Relaxed structures: HfZrNb2Si2

In HfZrNb2Si2, one Si atom in 10 (next to 4 Hf, 4 Nb and 1 Zr) was replaced by Al, Ge or Bi. All runs used one cell of 30 atoms, in which the atoms and the lattice relaxed.

HfZrNb2Si2 (I4mm), relaxed in PBEsol:
{"group": "I4mm", "cell": {"a": 3.789, "c": 14.63}, "sites": [["Hf", "2a", 0, 0, 0.9998], ["Nb", "4b", 0, 0.5, 0.1775], ["Si", "2a", 0, 0, 0.5436], ["Si", "2a", 0, 0, 0.8122], ["Zr", "2a", 0, 0, 0.3562]]}

HfZrNb2Si2 (I4mm), relaxed in r2SCAN+SOC:
{"group": "I4mm", "cell": {"a": 3.819, "c": 14.724}, "sites": [["Hf", "2a", 0, 0, 0], ["Nb", "4b", 0, 0.5, 0.1774], ["Si", "2a", 0, 0, 0.5437], ["Si", "2a", 0, 0, 0.8121], ["Zr", "2a", 0, 0, 0.3561]]}

HfZrNb2Si2 (I4mm), relaxed in HISS:
{"group": "I4mm", "cell": {"a": 3.812, "c": 14.665}, "sites": [["Hf", "2a", 0, 0, 0.0001], ["Nb", "4b", 0, 0.5, 0.1775], ["Si", "2a", 0, 0, 0.5448], ["Si", "2a", 0, 0, 0.811], ["Zr", "2a", 0, 0, 0.3559]]}

HfZrNb2Si2 (I4mm), relaxed in HSE06:
{"group": "I4mm", "cell": {"a": 3.813, "c": 14.701}, "sites": [["Hf", "2a", 0, 0, 0.9998], ["Nb", "4b", 0, 0.5, 0.1775], ["Si", "2a", 0, 0, 0.5445], ["Si", "2a", 0, 0, 0.8113], ["Zr", "2a", 0, 0, 0.3561]]}

Al substituting for Si (next to 4 Hf, 4 Nb and 1 Zr) in HfZrNb2Si2 (I4mm), 1 in 10, relaxed in r2SCAN:
{"group": "I4", "cell": {"a": 8.551, "c": 14.785}, "sites": [["Al", "2a", 0, 0, 0.4585], ["Hf", "2a", 0, 0, 0.9996], ["Hf", "8c", 0.1016, 0.6938, 0.5006], ["Nb", "4b", 0, 0.5, 0.3227], ["Nb", "8c", 0.0989, 0.2006, 0.8226], ["Nb", "8c", 0.1006, 0.2002, 0.3214], ["Si", "2a", 0, 0, 0.1877], ["Si", "8c", 0.1001, 0.6996, 0.6879], ["Si", "8c", 0.1031, 0.7001, 0.9559], ["Zr", "2a", 0, 0, 0.6474], ["Zr", "8c", 0.1001, 0.6999, 0.1435]]}

Al substituting for Si (next to 4 Hf, 4 Nb and 1 Zr) in HfZrNb2Si2 (I4mm), 1 in 10, relaxed in PBEsol:
{"group": "I4", "cell": {"a": 8.482, "c": 14.681}, "sites": [["Al", "2a", 0, 0, 0.459], ["Hf", "2a", 0, 0, 0.9997], ["Hf", "8c", 0.1017, 0.6935, 0.5009], ["Nb", "4b", 0, 0.5, 0.3226], ["Nb", "8c", 0.099, 0.2007, 0.8226], ["Nb", "8c", 0.1006, 0.2001, 0.3212], ["Si", "2a", 0, 0, 0.1874], ["Si", "8c", 0.1, 0.6996, 0.6877], ["Si", "8c", 0.1033, 0.7001, 0.956], ["Zr", "2a", 0, 0, 0.6477], ["Zr", "8c", 0.1002, 0.6999, 0.1433]]}

Al substituting for Si (next to 4 Hf, 4 Nb and 1 Zr) in HfZrNb2Si2 (I4mm), 1 in 10, relaxed in r2SCAN+SOC:
{"group": "I4", "cell": {"a": 8.55, "c": 14.774}, "sites": [["Al", "2a", 0, 0, 0.4586], ["Hf", "2a", 0, 0, 0.9995], ["Hf", "8c", 0.1017, 0.6938, 0.5006], ["Nb", "4b", 0, 0.5, 0.3227], ["Nb", "8c", 0.0988, 0.2006, 0.8227], ["Nb", "8c", 0.1007, 0.2001, 0.3214], ["Si", "2a", 0, 0, 0.1876], ["Si", "8c", 0.1001, 0.6996, 0.6878], ["Si", "8c", 0.1032, 0.7001, 0.956], ["Zr", "2a", 0, 0, 0.6475], ["Zr", "8c", 0.1001, 0.6998, 0.1434]]}

Al substituting for Si (next to 4 Hf, 4 Nb and 1 Zr) in HfZrNb2Si2 (I4mm), 1 in 10, relaxed in HISS:
{"group": "I4", "cell": {"a": 8.536, "c": 14.718}, "sites": [["Al", "2a", 0, 0, 0.4578], ["Hf", "2a", 0, 0, 0.9994], ["Hf", "8c", 0.1018, 0.6935, 0.5004], ["Nb", "4b", 0, 0.5, 0.3226], ["Nb", "8c", 0.0987, 0.2007, 0.8226], ["Nb", "8c", 0.1007, 0.2001, 0.3213], ["Si", "2a", 0, 0, 0.1888], ["Si", "8c", 0.1001, 0.6996, 0.6889], ["Si", "8c", 0.1032, 0.7, 0.9548], ["Zr", "2a", 0, 0, 0.6479], ["Zr", "8c", 0.1, 0.6998, 0.1437]]}

Al substituting for Si (next to 4 Hf, 4 Nb and 1 Zr) in HfZrNb2Si2 (I4mm), 1 in 10, relaxed in HSE06:
{"group": "I4", "cell": {"a": 8.535, "c": 14.751}, "sites": [["Al", "2a", 0, 0, 0.4582], ["Hf", "2a", 0, 0, 0.9998], ["Hf", "8c", 0.1017, 0.6937, 0.5008], ["Nb", "4b", 0, 0.5, 0.3226], ["Nb", "8c", 0.0987, 0.2008, 0.8225], ["Nb", "8c", 0.1006, 0.2001, 0.3212], ["Si", "2a", 0, 0, 0.1883], ["Si", "8c", 0.1001, 0.6997, 0.6885], ["Si", "8c", 0.1033, 0.7001, 0.9553], ["Zr", "2a", 0, 0, 0.6476], ["Zr", "8c", 0.1, 0.6999, 0.1435]]}

Ge substituting for Si (next to 4 Hf, 4 Nb and 1 Zr) in HfZrNb2Si2 (I4mm), 1 in 10, relaxed in r2SCAN:
{"group": "I4", "cell": {"a": 8.549, "c": 14.748}, "sites": [["Ge", "2a", 0, 0, 0.4582], ["Hf", "2a", 0, 0, 0], ["Hf", "8c", 0.1007, 0.6972, 0.5003], ["Nb", "4b", 0, 0.5, 0.3225], ["Nb", "8c", 0.0997, 0.2002, 0.8226], ["Nb", "8c", 0.1003, 0.2005, 0.3218], ["Si", "2a", 0, 0, 0.1881], ["Si", "8c", 0.1, 0.6999, 0.6879], ["Si", "8c", 0.1009, 0.7002, 0.956], ["Zr", "2a", 0, 0, 0.646], ["Zr", "8c", 0.1, 0.7001, 0.1437]]}

Ge substituting for Si (next to 4 Hf, 4 Nb and 1 Zr) in HfZrNb2Si2 (I4mm), 1 in 10, relaxed in PBEsol:
{"group": "I4", "cell": {"a": 8.48, "c": 14.643}, "sites": [["Ge", "2a", 0, 0, 0.4583], ["Hf", "2a", 0, 0, 0.0001], ["Hf", "8c", 0.1007, 0.6974, 0.5004], ["Nb", "4b", 0, 0.5, 0.3224], ["Nb", "8c", 0.0998, 0.2002, 0.8225], ["Nb", "8c", 0.1003, 0.2004, 0.3218], ["Si", "2a", 0, 0, 0.1878], ["Si", "8c", 0.1001, 0.6998, 0.6877], ["Si", "8c", 0.1009, 0.7002, 0.9562], ["Zr", "2a", 0, 0, 0.6459], ["Zr", "8c", 0.1001, 0.7, 0.1437]]}

Ge substituting for Si (next to 4 Hf, 4 Nb and 1 Zr) in HfZrNb2Si2 (I4mm), 1 in 10, relaxed in r2SCAN+SOC:
{"group": "I4", "cell": {"a": 8.548, "c": 14.738}, "sites": [["Ge", "2a", 0, 0, 0.4583], ["Hf", "2a", 0, 0, 0.9999], ["Hf", "8c", 0.1007, 0.6972, 0.5002], ["Nb", "4b", 0, 0.5, 0.3225], ["Nb", "8c", 0.0997, 0.2002, 0.8226], ["Nb", "8c", 0.1003, 0.2005, 0.3219], ["Si", "2a", 0, 0, 0.188], ["Si", "8c", 0.1001, 0.6999, 0.6878], ["Si", "8c", 0.1009, 0.7002, 0.9561], ["Zr", "2a", 0, 0, 0.646], ["Zr", "8c", 0.1, 0.7001, 0.1437]]}

Ge substituting for Si (next to 4 Hf, 4 Nb and 1 Zr) in HfZrNb2Si2 (I4mm), 1 in 10, relaxed in HISS:
{"group": "I4", "cell": {"a": 8.532, "c": 14.678}, "sites": [["Ge", "2a", 0, 0, 0.4571], ["Hf", "2a", 0, 0, 0.9999], ["Hf", "8c", 0.1007, 0.6975, 0.5001], ["Nb", "4b", 0, 0.5, 0.3224], ["Nb", "8c", 0.0998, 0.2002, 0.8225], ["Nb", "8c", 0.1003, 0.2004, 0.3218], ["Si", "2a", 0, 0, 0.1891], ["Si", "8c", 0.1, 0.6999, 0.6889], ["Si", "8c", 0.1008, 0.7002, 0.955], ["Zr", "2a", 0, 0, 0.646], ["Zr", "8c", 0.1, 0.7001, 0.144]]}

Ge substituting for Si (next to 4 Hf, 4 Nb and 1 Zr) in HfZrNb2Si2 (I4mm), 1 in 10, relaxed in HSE06:
{"group": "I4", "cell": {"a": 8.534, "c": 14.716}, "sites": [["Ge", "2a", 0, 0, 0.4574], ["Hf", "2a", 0, 0, 0.0002], ["Hf", "8c", 0.1007, 0.6974, 0.5004], ["Nb", "4b", 0, 0.5, 0.3224], ["Nb", "8c", 0.0998, 0.2002, 0.8224], ["Nb", "8c", 0.1003, 0.2005, 0.3217], ["Si", "2a", 0, 0, 0.1887], ["Si", "8c", 0.1, 0.6999, 0.6886], ["Si", "8c", 0.1008, 0.7002, 0.9553], ["Zr", "2a", 0, 0, 0.6459], ["Zr", "8c", 0.1, 0.7001, 0.1438]]}

Bi substituting for Si (next to 4 Hf, 4 Nb and 1 Zr) in HfZrNb2Si2 (I4mm), 1 in 10, relaxed in r2SCAN:
{"group": "I4", "cell": {"a": 8.613, "c": 14.822}, "sites": [["Bi", "2a", 0, 0, 0.4642], ["Hf", "2a", 0, 0, 0.9992], ["Hf", "8c", 0.1042, 0.6826, 0.5008], ["Nb", "4b", 0, 0.5, 0.3223], ["Nb", "8c", 0.0974, 0.2014, 0.8224], ["Nb", "8c", 0.1025, 0.2027, 0.319], ["Si", "2a", 0, 0, 0.188], ["Si", "8c", 0.1004, 0.6988, 0.688], ["Si", "8c", 0.1055, 0.702, 0.9548], ["Zr", "2a", 0, 0, 0.6558], ["Zr", "8c", 0.1002, 0.7005, 0.1435]]}

Bi substituting for Si (next to 4 Hf, 4 Nb and 1 Zr) in HfZrNb2Si2 (I4mm), 1 in 10, relaxed in PBEsol:
{"group": "I4", "cell": {"a": 8.54, "c": 14.717}, "sites": [["Bi", "2a", 0, 0, 0.4644], ["Hf", "2a", 0, 0, 0.9993], ["Hf", "8c", 0.1039, 0.6826, 0.5011], ["Nb", "4b", 0, 0.5, 0.3223], ["Nb", "8c", 0.0973, 0.2015, 0.8224], ["Nb", "8c", 0.1025, 0.2026, 0.319], ["Si", "2a", 0, 0, 0.1875], ["Si", "8c", 0.1004, 0.6987, 0.6877], ["Si", "8c", 0.1058, 0.7022, 0.9551], ["Zr", "2a", 0, 0, 0.6559], ["Zr", "8c", 0.1004, 0.7003, 0.1434]]}

Bi substituting for Si (next to 4 Hf, 4 Nb and 1 Zr) in HfZrNb2Si2 (I4mm), 1 in 10, relaxed in r2SCAN+SOC:
{"group": "I4", "cell": {"a": 8.609, "c": 14.819}, "sites": [["Bi", "2a", 0, 0, 0.4644], ["Hf", "2a", 0, 0, 0.9993], ["Hf", "8c", 0.1042, 0.6828, 0.5009], ["Nb", "4b", 0, 0.5, 0.3223], ["Nb", "8c", 0.0976, 0.2013, 0.8225], ["Nb", "8c", 0.1023, 0.2027, 0.319], ["Si", "2a", 0, 0, 0.1878], ["Si", "8c", 0.1004, 0.6988, 0.6879], ["Si", "8c", 0.1054, 0.7019, 0.9549], ["Zr", "2a", 0, 0, 0.6558], ["Zr", "8c", 0.1002, 0.7005, 0.1434]]}

Bi substituting for Si (next to 4 Hf, 4 Nb and 1 Zr) in HfZrNb2Si2 (I4mm), 1 in 10, relaxed in HISS:
{"group": "I4", "cell": {"a": 8.588, "c": 14.759}, "sites": [["Bi", "2a", 0, 0, 0.4629], ["Hf", "2a", 0, 0, 0.9995], ["Hf", "8c", 0.1039, 0.6838, 0.501], ["Nb", "4b", 0, 0.5, 0.3222], ["Nb", "8c", 0.0979, 0.2011, 0.8223], ["Nb", "8c", 0.1021, 0.2025, 0.3191], ["Si", "2a", 0, 0, 0.1892], ["Si", "8c", 0.1002, 0.6989, 0.6891], ["Si", "8c", 0.105, 0.7016, 0.9537], ["Zr", "2a", 0, 0, 0.6548], ["Zr", "8c", 0.1002, 0.7006, 0.1436]]}

Bi substituting for Si (next to 4 Hf, 4 Nb and 1 Zr) in HfZrNb2Si2 (I4mm), 1 in 10, relaxed in HSE06:
{"group": "I4", "cell": {"a": 8.597, "c": 14.79}, "sites": [["Bi", "2a", 0, 0, 0.4632], ["Hf", "2a", 0, 0, 0.9995], ["Hf", "8c", 0.1039, 0.6836, 0.5011], ["Nb", "4b", 0, 0.5, 0.3222], ["Nb", "8c", 0.0977, 0.2011, 0.8223], ["Nb", "8c", 0.1022, 0.2025, 0.319], ["Si", "2a", 0, 0, 0.1887], ["Si", "8c", 0.1003, 0.6988, 0.6888], ["Si", "8c", 0.1052, 0.7018, 0.954], ["Zr", "2a", 0, 0, 0.6551], ["Zr", "8c", 0.1002, 0.7005, 0.1436]]}
